Crystal record: Cs4CuAgNb2S8 (F222)

This crystal was derived from Cs2AgNbS4 (Fddd) by replacing 50% of the Ag by Cu in an ordered pattern.

How was it computed?
We optimised the atoms and lattice with plane-wave HSE06 in VASP, keeping the symmetry. For comparison we relaxed it with r2SCAN (VASP) and the machine-learned potential PET-OMat-S.

Computing times, on virtual CPUs of a shared Intel Xeon server
Method | k-points | One run
HSE06 (VASP) | 2×2×2 | 12 min on 16 CPUs
r2SCAN (VASP) | 5×5×5 | 8.9 min on 16 CPUs
PET-OMat-S | n/a | under 1 s on 1 CPU
One run is the wall time to compute the 16-atom cell from scratch, at fixed geometry with those k-points, plus any analysis of its bands, orbitals and charges, which differs between methods. Semilocal runs correct the energies, forces and stresses of HSE06 (VASP) for a coarse k-mesh, and a single run's time leaves them out.

The formation energy's elemental references include the S8 molecule. The HSE06 k-mesh is coarse, which can put its gap about 0.1 eV off.

Where are the atoms?
The crystal is orthorhombic (F222). Its primitive cell in POSCAR format:
Cs4CuAgNb2S8
1.0
5.8072 0 0
-2.9036 -7.206 0
-2.9036 0 -12.5754
S Nb Cu Ag Cs
8 2 1 1 4
Direct
0.2564 0.1886 0.8936
0.4745 0.3198 0.6014
0.6372 0.8114 0.8936
0.1268 0.6802 0.6014
0.1742 0.8114 0.1064
0.5533 0.6802 0.3986
0.9322 0.1886 0.1064
0.8453 0.3198 0.3986
0.75 0.5 0.5
0 0 0
0.25 0.5 0.5
0.5 0 0
0.9265 0.5 0.853
0.8218 0 0.6437
0.5735 0.5 0.147
0.1782 0 0.3563

What is known of its stability?
At 0 K, PET-OMat-S finds no imaginary vibration in a supercell of 64 atoms. Its HSE06 energy of mixing from Cs2AgNbS4 and Cs2CuNbS4 in the Fddd structure is +6 meV/atom.

What does the calculation predict?
Property | Method and value
Band gap (eV) | HSE06 gives 3.06, r2SCAN gives 2.16
Formation energy (eV/atom) | HSE06 gives −1.194, r2SCAN gives −1.279, PET-OMat-S gives −1.089
Volume per atom (Å³) | HSE06 gives 32.89, r2SCAN gives 32.24, PET-OMat-S gives 33.33
Bulk modulus (GPa) | PET-OMat-S gives 15

In HSE06 the gap is indirect; the conduction edge is mainly Nb d.